KNaLi2Be4Sb3P (Cm)

This crystal was built from NaLiBe2P2 (P-3m1) by replacing 50% of the Na by K in an ordered pattern, then replacing 75% of the P by Sb in an ordered pattern.

Our DFT code relaxed the cell in PBEsol, with our DFT code's soft PAW datasets, plane waves to 420 eV, Gaussian smearing of 0.02 eV. That geometry also served for the hybrid HSE06 (our DFT code).

Computing times, on virtual CPUs of a shared Intel Xeon server
Method | k-points | One run
PBEsol (our DFT code) | 7×4×7 | 4.6 min on 1 CPU
mBEEF (VASP) | 7×4×7 | not given
r2SCAN (our DFT code) | 7×4×7 | 3.6 min on 1 CPU
PBE0 (VASP) | 4×3×4 | not given
HSE06 (our DFT code) | 4×3×4 | 3 min on 2 CPUs
One run is the wall time to compute the 12-atom cell from scratch, at fixed geometry with those k-points, plus any analysis of its bands, orbitals and charges, which differs between methods.

An atom moved by 0.8 Å as the cell relaxed, so its bonds may not be those that it was built with. Spin-orbit coupling is left out of the properties listed below, though the crystal holds Sb. The formation energy's elemental references include orthorhombic P. A review of the runs doubts the band gap and volume per atom from r2SCAN (our DFT code), as this method may have relaxed the cell to another structure than the given one.

data_KNaLi2Be4Sb3P
_symmetry_space_group_name_H-M 'Cm'
_symmetry_Int_Tables_number 8
_cell_length_a 17.503
_cell_length_b 4.041
_cell_length_c 6.992
_cell_angle_alpha 90
_cell_angle_beta 111.16
_cell_angle_gamma 90
loop_
_atom_site_label
_atom_site_fract_x
_atom_site_fract_y
_atom_site_fract_z
Li1 0.2494 0 0.2585
Li2 0.7484 0 0.7293
Be1 0.2008 0 0.8685
Be2 0.6757 0 0.3408
Be3 0.8143 0 0.1209
Be4 0.3282 0 0.6759
K1 0.9913 0 0.0124
Na1 0.5034 0 0.5203
P1 0.3411 0 0.9993
Sb1 0.8586 0 0.5115
Sb2 0.6461 0 0.9755
Sb3 0.1426 0 0.4872

Band gap (eV): PBEsol gives 0.56, HSE06 gives 1.11
Formation energy (eV/atom): PBEsol gives −0.261
Volume per atom (Å³): PBEsol gives 19.21
Bulk modulus (GPa): PBEsol gives 36

In PBEsol the gap is indirect; the valence edge is mainly Sb p. PBE0 typically makes a semiconductor's gap 0.5 eV too wide. The hybrid PBE0 in the program VASP disagrees on the band gap, giving 1.79 eV.

At 0 K, PBEsol finds no imaginary vibration at the zone centre.